Relaxed structures: SnSi4

In SnSi4, every Sn atom was replaced by C or Ge. Each began in the structure of SnSi4, and the atoms and the lattice relaxed within its symmetry.

GeSi4 (Imma), held on the lattice of SnSi4, relaxed in PBE (VASP):
{"group": "Imma", "cell": {"a": 4.019, "b": 4.02, "c": 28.646}, "sites": [["Ge", "4e", 0, 0.25, 0.1741], ["Si", "4e", 0, 0.25, 0.3773], ["Si", "4e", 0, 0.25, 0.5738], ["Si", "4e", 0, 0.25, 0.7744], ["Si", "4e", 0, 0.25, 0.9754]]}
